Relaxed structures: ZnTe

The amount of Cl in strained ZnTe was varied, by putting it in place of one Te atom in cells of 32, 16 and 8 atoms. In each cell the atoms and the lattice normal to the strained plane relaxed.

ZnTe (R3m), under +2% of biaxial strain in the (111) plane, relaxed in PBE (GPAW):
{"group": "R3m", "cell": {"a": 4.458, "c": 10.54}, "sites": [["Te", "3a", 0, 0, 0.2483], ["Zn", "3a", 0, 0, 0.5017]]}

Cl substituting for Te in ZnTe (R3m), under +2% of biaxial strain in the (111) plane, 6.25% Cl, relaxed in PBE (GPAW):
32
Lattice="0 -0.0216 10.4982 0 10.2873 3.4783 -8.9153 -5.1545 3.5099" pbc="T T T"
Te -0.004 2.562 0.874
Te -6.687 1.315 4.439
Te -2.229 1.265 4.395
Te -4.461 5.143 4.4
Zn -6.687 -3.857 5.181
Zn -4.462 -0.014 5.198
Zn -2.237 3.832 5.185
Zn -0.227 7.587 5.274
Cl -6.687 4.047 7.75
Te -8.905 -0.049 7.876
Te -4.468 -0.049 7.876
Te -2.207 3.873 7.862
Te -4.453 7.695 7.862
Zn -8.909 -5.152 8.738
Zn -6.687 -1.339 8.73
Zn -2.23 6.436 8.72
Zn -4.231 2.433 8.784
Te -6.687 6.38 11.339
Te -8.912 -5.166 11.42
Te -6.687 -1.309 11.398
Te -2.25 -1.281 11.372
Te -8.898 2.56 11.408
Te -4.475 2.56 11.408
Te -2.229 6.398 11.383
Zn -8.91 -2.591 12.212
Zn -4.463 -2.591 12.212
Zn -6.687 1.25 12.247
Zn -2.227 1.281 12.23
Zn -4.464 5.135 12.216
Zn -2.221 8.965 12.173
Zn -8.911 -0.035 15.697
Zn -6.687 3.874 15.729

Cl substituting for Te in ZnTe (R3m), under +2% of biaxial strain in the (111) plane, 12.5% Cl, relaxed in PBE (GPAW):
16
Lattice="-4.4552 -2.5722 6.9939 0.0024 5.1487 6.997 -4.4601 2.5722 -6.997" pbc="T T T"
Zn -4.472 2.577 -1.766
Te -4.46 2.575 0.903
Zn -6.697 1.332 1.742
Zn -2.242 1.29 1.749
Zn -4.488 5.14 1.737
Te -6.696 1.289 4.414
Te -2.238 1.292 4.412
Te -4.467 5.152 4.414
Zn -4.463 0.007 5.231
Zn -2.24 3.863 5.231
Zn -6.698 3.864 5.251
Te -4.474 0.001 7.9
Cl -6.718 3.852 7.874
Te -2.235 3.875 7.9
Zn -4.43 2.559 8.739
Te -4.467 2.582 11.411

Cl substituting for Te in ZnTe (R3m), under +2% of biaxial strain in the (111) plane, 25% Cl, spin-polarized, relaxed in PBE (GPAW):
{"group": "R3m", "cell": {"a": 8.915, "c": 10.45}, "sites": [["Cl", "3a", 0, 0, 0.7501], ["Te", "9b", 0.0011, 0.5006, 0.7475], ["Zn", "3a", 0, 0, 0.9984], ["Zn", "9b", 0.0032, 0.5016, 0.003]]}
